Magnetic moments of Sm3TbFe4O12 (P-42m)

The starting structure is that of LaPr3Al4O12 (P-42m), with La replaced by Tb, Al replaced by Fe, and Pr replaced by Sm.

VASP relaxed the atoms and the lattice in PBE+U, with PBE PAW potentials (O, Fe_pv, Sm_3, Tb_3), a 520 eV cutoff, Gaussian smearing of 0.05 eV, U = 5.3 eV on Fe d and 4×4×3 k-points along the computed cell's own vectors. r2SCAN was run once at that geometry, with no U, from the same starting spins. The spins are collinear and spin–orbit coupling is left out, so no moment has an orbital part. An atom's moment is the part within a sphere round it, so the atoms' moments needn't add up to the cell's. In a test, such moments on V to Ni lay typically 0.2 to 0.4 μB from measured ordered moments. In a test, a search of spin orders like the one below ended with antiparallel spins for three in four known antiferromagnets, and with parallel ones for seven in eight ferromagnets.

Computing times, on virtual CPUs of a shared Intel Xeon server
Method | k-points | Work | Runs | Total CPU time
PBE+U (VASP) | 4×4×3 | 1 cell of 20 atoms, relaxed | 6 | 57 min
r2SCAN (VASP) | 4×4×3 | 1 cell of 20 atoms, fixed geometry | 1 | 26 min
A total includes any relaxation, mostly from another method's geometry, and further runs for band edges, spin states, other properties or references, whose cells and meshes can differ.

A machine-learned potential finds that the relaxed structure, once disturbed, distorts and gains about 51 meV per atom or more. The 4f electrons of Sm are frozen in the core, as in Sm³⁺, so no computed moment includes theirs. By Hund's rules the free ion has 0.71 μB, from spin and orbit together, and a crystal's field can lower that. The 4f electrons of Tb are frozen in the core, as in Tb³⁺, so no computed moment includes theirs. By Hund's rules the free ion has 9 μB, from spin and orbit together, and a crystal's field can lower that. The PBE+U formation energy is against the pure elements, each relaxed by the same method but with no U on Fe. It includes the fitted corrections of Wang et al. (2021) that the Materials Project uses: −0.687 eV for each O and −2.256 eV for each Fe. In a test on known compounds, such values lay typically 0.05 eV per atom from measured enthalpies, and over 0.18 in one case of ten. It doesn't show whether the crystal is stable against other compounds.

Property | Method and value
Net spin moment of the 20-atom cell, without the 4f electrons of Sm and Tb | PBE+U gives 0.00 μB, r2SCAN gives 0.00 μB
Formation energy | PBE+U gives −2.776 eV/atom
Volume | PBE+U gives 11.73 Å³ per atom

In PBE+U the state given has antiparallel spins that cancel, and a gap at the computed k-points. Its spins started with sizes of 5 μB on Fe. The crystal was first relaxed from a start with parallel spins, and two other patterns of signs were then tried at that geometry. The lower lay 225 meV per atom of Fe below the first state, so it was relaxed in its turn and is the one given. The first had parallel spins, with a net moment of 20.00 μB for this cell. An order that wasn't tried may lie lower. The relaxation kept the symmetry of the atoms and their starting spins. Any distortions of under 0.02 Å were then averaged out.

The crystal is tetragonal (P-42m). Its 20-atom cell in JSON:
{"lattice_angstrom": [[5.4851, 0.0, 0.0], [0.0, 5.4851, 0.0], [0.0, 0.0, 7.8003]], "species": ["O", "O", "O", "O", "O", "O", "O", "O", "O", "O", "O", "O", "Fe", "Fe", "Fe", "Fe", "Sm", "Sm", "Sm", "Tb"], "fractional": [[0.6799, 0.3201, 0.7509], [0.1782, 0.8218, 0.2542], [0.8218, 0.1782, 0.2542], [0.3201, 0.6799, 0.7509], [0.0, 0.5, 0.0], [0.5, 0.0, 0.5], [0.5, 0.0, 0.0], [0.0, 0.5, 0.5], [0.8218, 0.8218, 0.7458], [0.3201, 0.3201, 0.2491], [0.1782, 0.1782, 0.7458], [0.6799, 0.6799, 0.2491], [0.0, 0.5, 0.7492], [0.5, 0.0, 0.2508], [0.5, 0.0, 0.7492], [0.0, 0.5, 0.2508], [0.0, 0.0, 0.0], [0.5, 0.5, 0.5], [0.5, 0.5, 0.0], [0.0, 0.0, 0.5]]}

Spin moments in μB, without the 4f electrons of Sm and Tb, in the same order of atoms:
PBE+U: 0.00 0.00 0.00 0.00 0.00 0.00 0.00 0.00 0.00 0.00 0.00 0.00 4.20 4.20 −4.20 −4.20 0.00 0.00 0.00 0.00
r2SCAN: 0.00 0.00 0.00 0.00 0.00 0.00 0.00 0.00 0.00 0.00 0.00 0.00 3.98 3.98 −3.98 −3.98 0.00 0.00 0.00 0.00